Relaxed structures: CaPb3

In CaPb3, every Pb atom was replaced by Sr or Tl. Each began in the structure of CaPb3, and the atoms and the lattice relaxed within its symmetry.

CaPb3 (Pm-3m), relaxed in PBE (VASP):
{"group": "Pm-3m", "cell": {"a": 4.966}, "sites": [["Ca", "1a", 0, 0, 0], ["Pb", "3c", 0, 0.5, 0.5]]}

CaSr3 (Pm-3m), relaxed in r2SCAN (GPAW):
{"group": "Pm-3m", "cell": {"a": 5.968}, "sites": [["Ca", "1a", 0, 0, 0], ["Sr", "3c", 0, 0.5, 0.5]]}

CaTl3 (Pm-3m), relaxed in PBE (VASP):
{"group": "Pm-3m", "cell": {"a": 4.896}, "sites": [["Ca", "1a", 0, 0, 0], ["Tl", "3c", 0, 0.5, 0.5]]}

CaTl3 (Pm-3m), relaxed in r2SCAN (GPAW):
{"group": "Pm-3m", "cell": {"a": 4.812}, "sites": [["Ca", "1a", 0, 0, 0], ["Tl", "3c", 0, 0.5, 0.5]]}
